Relaxed structures: Pt2NiAgCu8

In Pt2NiAgCu8, every Cu atom was replaced by Al, Ti or Co. Each began in the structure of Pt2NiAgCu8, and the atoms and the lattice relaxed within its symmetry.

Pt2NiAgCo8 (P2/m), held on the lattice of Pt2NiAgCu8, spin-polarized, relaxed in PBEsol:
{"group": "P2/m", "cell": {"a": 5.181, "b": 3.678, "c": 8.115, "beta": 106.0}, "sites": [["Ag", "1f", 0, 0.5, 0.5], ["Co", "1d", 0.5, 0, 0], ["Co", "1h", 0.5, 0.5, 0.5], ["Co", "2m", 0.1583, 0, 0.3136], ["Co", "2n", 0.1713, 0.5, 0.8535], ["Co", "2n", 0.3164, 0.5, 0.1631], ["Ni", "1a", 0, 0, 0], ["Pt", "2m", 0.3517, 0, 0.6793]]}
